Relaxed structures: B4P3N

Biaxial strain was applied to B4P3N in the (010) plane. Positive strain is tensile. Indices refer to the conventional cell of the ordered crystal (Imm2). The atoms and the rest of the lattice relaxed, so that the only stress is the imposed one.

B4P3N (Imm2), +1% biaxial strain in the (010) plane, relaxed in r2SCAN+rVV10 (our DFT code):
{"group": "Imm2", "cell": {"a": 6.151, "b": 7.374, "c": 5.287}, "sites": [["B", "2a", 0, 0, 0.8071], ["B", "2b", 0, 0.5, 0.2331], ["B", "4c", 0.2104, 0, 0.2287], ["N", "2a", 0, 0, 0.0864], ["P", "2b", 0, 0.5, 0.5807], ["P", "4c", 0.2345, 0, 0.5844]]}

B4P3N (Imm2), +1% biaxial strain in the (010) plane, relaxed in rVV10 (our DFT code):
{"group": "Imm2", "cell": {"a": 6.183, "b": 7.416, "c": 5.314}, "sites": [["B", "2a", 0, 0, 0.8065], ["B", "2b", 0, 0.5, 0.2335], ["B", "4c", 0.2107, 0, 0.2289], ["N", "2a", 0, 0, 0.0863], ["P", "2b", 0, 0.5, 0.5807], ["P", "4c", 0.2348, 0, 0.5844]]}

B4P3N (Imm2), +1% biaxial strain in the (010) plane, relaxed in LDA (VASP):
{"group": "Imm2", "cell": {"a": 6.118, "b": 7.127, "c": 5.258}, "sites": [["B", "2a", 0, 0, 0.7335], ["B", "2b", 0, 0.5, 0.3074], ["B", "4c", 0.2104, 0.5, 0.7283], ["N", "2b", 0, 0.5, 0.5864], ["P", "2a", 0, 0, 0.0814], ["P", "4c", 0.2343, 0.5, 0.0842]]}

B4P3N (Imm2), +2% biaxial strain in the (010) plane, relaxed in r2SCAN+rVV10 (our DFT code):
{"group": "Imm2", "cell": {"a": 6.212, "b": 7.38, "c": 5.339}, "sites": [["B", "2a", 0, 0, 0.7332], ["B", "2b", 0, 0.5, 0.3074], ["B", "4c", 0.2102, 0.5, 0.7288], ["N", "2b", 0, 0.5, 0.5867], ["P", "2a", 0, 0, 0.0793], ["P", "4c", 0.2346, 0.5, 0.0847]]}

B4P3N (Imm2), +2% biaxial strain in the (010) plane, relaxed in rVV10 (our DFT code):
{"group": "Imm2", "cell": {"a": 6.244, "b": 7.422, "c": 5.367}, "sites": [["B", "2a", 0, 0, 0.807], ["B", "2b", 0, 0.5, 0.2336], ["B", "4c", 0.2101, 0, 0.2288], ["N", "2a", 0, 0, 0.0864], ["P", "2b", 0, 0.5, 0.5797], ["P", "4c", 0.2348, 0, 0.5847]]}

B4P3N (Imm2), +2% biaxial strain in the (010) plane, relaxed in LDA (VASP):
{"group": "Imm2", "cell": {"a": 6.178, "b": 7.129, "c": 5.31}, "sites": [["B", "2a", 0, 0, 0.7332], ["B", "2b", 0, 0.5, 0.3075], ["B", "4c", 0.2098, 0.5, 0.7285], ["N", "2b", 0, 0.5, 0.5863], ["P", "2a", 0, 0, 0.0806], ["P", "4c", 0.2344, 0.5, 0.0845]]}

B4P3N (Imm2), +3% biaxial strain in the (010) plane, relaxed in r2SCAN+rVV10 (our DFT code):
{"group": "Imm2", "cell": {"a": 6.273, "b": 7.389, "c": 5.392}, "sites": [["B", "2a", 0, 0, 0.7329], ["B", "2b", 0, 0.5, 0.3077], ["B", "4c", 0.2093, 0.5, 0.7287], ["N", "2b", 0, 0.5, 0.5865], ["P", "2a", 0, 0, 0.0788], ["P", "4c", 0.2347, 0.5, 0.0851]]}

B4P3N (Imm2), +3% biaxial strain in the (010) plane, relaxed in rVV10 (our DFT code):
{"group": "Imm2", "cell": {"a": 6.305, "b": 7.426, "c": 5.419}, "sites": [["B", "2a", 0, 0, 0.8071], ["B", "2b", 0, 0.5, 0.2332], ["B", "4c", 0.2096, 0, 0.2289], ["N", "2a", 0, 0, 0.0863], ["P", "2b", 0, 0.5, 0.579], ["P", "4c", 0.2349, 0, 0.5851]]}

B4P3N (Imm2), +3% biaxial strain in the (010) plane, relaxed in LDA (VASP):
{"group": "Imm2", "cell": {"a": 6.239, "b": 7.127, "c": 5.362}, "sites": [["B", "2a", 0, 0, 0.7331], ["B", "2b", 0, 0.5, 0.3082], ["B", "4c", 0.2092, 0.5, 0.7283], ["N", "2b", 0, 0.5, 0.5865], ["P", "2a", 0, 0, 0.0796], ["P", "4c", 0.2345, 0.5, 0.0848]]}

B4P3N (Imm2), +3% biaxial strain in the (010) plane, other dimensions held, relaxed in r2SCAN+rVV10 (our DFT code):
{"group": "Imm2", "cell": {"a": 6.273, "b": 7.366, "c": 5.392}, "sites": [["B", "2a", 0, 0, 0.7329], ["B", "2b", 0, 0.5, 0.3077], ["B", "4c", 0.2092, 0.5, 0.7287], ["N", "2b", 0, 0.5, 0.5864], ["P", "2a", 0, 0, 0.0789], ["P", "4c", 0.2347, 0.5, 0.0851]]}

B4P3N (Imm2), +3% biaxial strain in the (010) plane, other dimensions held, relaxed in rVV10 (our DFT code):
{"group": "Imm2", "cell": {"a": 6.305, "b": 7.409, "c": 5.419}, "sites": [["B", "2a", 0, 0, 0.8071], ["B", "2b", 0, 0.5, 0.2332], ["B", "4c", 0.2096, 0, 0.2289], ["N", "2a", 0, 0, 0.0863], ["P", "2b", 0, 0.5, 0.5789], ["P", "4c", 0.2349, 0, 0.5851]]}

B4P3N (Imm2), +3% biaxial strain in the (010) plane, other dimensions held, relaxed in LDA (VASP):
{"group": "Imm2", "cell": {"a": 6.239, "b": 7.124, "c": 5.362}, "sites": [["B", "2a", 0, 0, 0.7332], ["B", "2b", 0, 0.5, 0.3081], ["B", "4c", 0.2092, 0.5, 0.7283], ["N", "2b", 0, 0.5, 0.5864], ["P", "2a", 0, 0, 0.0796], ["P", "4c", 0.2344, 0.5, 0.0849]]}
